Relaxed structures: TiPd2

A uniaxial stress strained TiPd2 along [100]. Positive strain is tensile. The atoms and the rest of the lattice relaxed, so that the only stress is the imposed one.

TiPd2 (I4/mmm), relaxed in vdW-DF2 (VASP):
{"group": "I4/mmm", "cell": {"a": 3.355, "c": 8.976}, "sites": [["Pd", "4e", 0, 0, 0.3444], ["Ti", "2a", 0, 0, 0]]}

TiPd2 (I4/mmm), relaxed in LAK (VASP):
{"group": "I4/mmm", "cell": {"a": 3.288, "c": 8.987}, "sites": [["Pd", "4e", 0, 0, 0.3453], ["Ti", "2a", 0, 0, 0]]}

TiPd2 (I4/mmm), +1% uniaxial strain along [100], relaxed in r2SCAN (our DFT code):
{"group": "Immm", "cell": {"a": 3.175, "b": 3.279, "c": 8.733}, "sites": [["Pd", "4i", 0, 0, 0.3433], ["Ti", "2a", 0, 0, 0]]}

TiPd2 (I4/mmm), +1% uniaxial strain along [100], relaxed in PBEsol (VASP):
{"group": "Immm", "cell": {"a": 3.157, "b": 3.261, "c": 8.638}, "sites": [["Pd", "4i", 0, 0, 0.3428], ["Ti", "2a", 0, 0, 0]]}

TiPd2 (I4/mmm), +1% uniaxial strain along [100], relaxed in LAK (VASP):
{"group": "Immm", "cell": {"a": 3.215, "b": 3.321, "c": 9.053}, "sites": [["Pd", "4i", 0, 0, 0.3457], ["Ti", "2a", 0, 0, 0]]}

TiPd2 (I4/mmm), +2% uniaxial strain along [100], relaxed in r2SCAN (our DFT code):
{"group": "Immm", "cell": {"a": 3.149, "b": 3.312, "c": 8.722}, "sites": [["Pd", "4i", 0, 0, 0.3432], ["Ti", "2a", 0, 0, 0]]}

TiPd2 (I4/mmm), +2% uniaxial strain along [100], relaxed in PBEsol (VASP):
{"group": "Immm", "cell": {"a": 3.126, "b": 3.293, "c": 8.637}, "sites": [["Pd", "4i", 0, 0, 0.3427], ["Ti", "2a", 0, 0, 0]]}

TiPd2 (I4/mmm), +2% uniaxial strain along [100], relaxed in LDA (our DFT code):
{"group": "Immm", "cell": {"a": 3.097, "b": 3.265, "c": 8.551}, "sites": [["Pd", "4i", 0, 0, 0.3427], ["Ti", "2a", 0, 0, 0]]}

TiPd2 (I4/mmm), +2% uniaxial strain along [100], relaxed in vdW-DF2 (VASP):
{"group": "Immm", "cell": {"a": 3.265, "b": 3.422, "c": 9.015}, "sites": [["Pd", "4i", 0, 0, 0.3446], ["Ti", "2a", 0, 0, 0]]}

TiPd2 (I4/mmm), +2% uniaxial strain along [100], relaxed in LAK (VASP):
{"group": "Immm", "cell": {"a": 3.192, "b": 3.354, "c": 9.031}, "sites": [["Pd", "4i", 0, 0, 0.3455], ["Ti", "2a", 0, 0, 0]]}

TiPd2 (I4/mmm), +2% uniaxial strain along [100], relaxed in HSE06 (our DFT code):
{"group": "Immm", "cell": {"a": 3.136, "b": 3.291, "c": 8.778}, "sites": [["Pd", "4i", 0, 0, 0.3443], ["Ti", "2a", 0, 0, 0]]}

TiPd2 (I4/mmm), +3% uniaxial strain along [100], relaxed in LDA (our DFT code):
{"group": "Immm", "cell": {"a": 3.07, "b": 3.297, "c": 8.542}, "sites": [["Pd", "4i", 0, 0, 0.3425], ["Ti", "2a", 0, 0, 0]]}

TiPd2 (I4/mmm), +3% uniaxial strain along [100], relaxed in vdW-DF2 (VASP):
{"group": "Immm", "cell": {"a": 3.242, "b": 3.455, "c": 8.994}, "sites": [["Pd", "4i", 0, 0, 0.3444], ["Ti", "2a", 0, 0, 0]]}

TiPd2 (I4/mmm), +3% uniaxial strain along [100], relaxed in LAK (VASP):
{"group": "Immm", "cell": {"a": 3.176, "b": 3.386, "c": 8.999}, "sites": [["Pd", "4i", 0, 0, 0.3452], ["Ti", "2a", 0, 0, 0]]}

TiPd2 (I4/mmm), +3% uniaxial strain along [100], relaxed in HSE06 (our DFT code):
{"group": "Immm", "cell": {"a": 3.118, "b": 3.323, "c": 8.75}, "sites": [["Pd", "4i", 0, 0, 0.344], ["Ti", "2a", 0, 0, 0]]}

TiPd2 (I4/mmm), +3% uniaxial strain along [100], other dimensions held, relaxed in LDA (our DFT code):
{"group": "Immm", "cell": {"a": 3.201, "b": 3.297, "c": 8.485}, "sites": [["Pd", "4i", 0, 0, 0.3418], ["Ti", "2a", 0, 0, 0]]}

TiPd2 (I4/mmm), +3% uniaxial strain along [100], other dimensions held, relaxed in vdW-DF2 (VASP):
{"group": "Immm", "cell": {"a": 3.355, "b": 3.455, "c": 8.977}, "sites": [["Pd", "4i", 0, 0, 0.3443], ["Ti", "2a", 0, 0, 0]]}

TiPd2 (I4/mmm), +3% uniaxial strain along [100], other dimensions held, relaxed in LAK (VASP):
{"group": "Immm", "cell": {"a": 3.288, "b": 3.386, "c": 8.988}, "sites": [["Pd", "4i", 0, 0, 0.3451], ["Ti", "2a", 0, 0, 0]]}

TiPd2 (I4/mmm), +3% uniaxial strain along [100], other dimensions held, relaxed in HSE06 (our DFT code):
{"group": "Immm", "cell": {"a": 3.227, "b": 3.323, "c": 8.74}, "sites": [["Pd", "4i", 0, 0, 0.3439], ["Ti", "2a", 0, 0, 0]]}
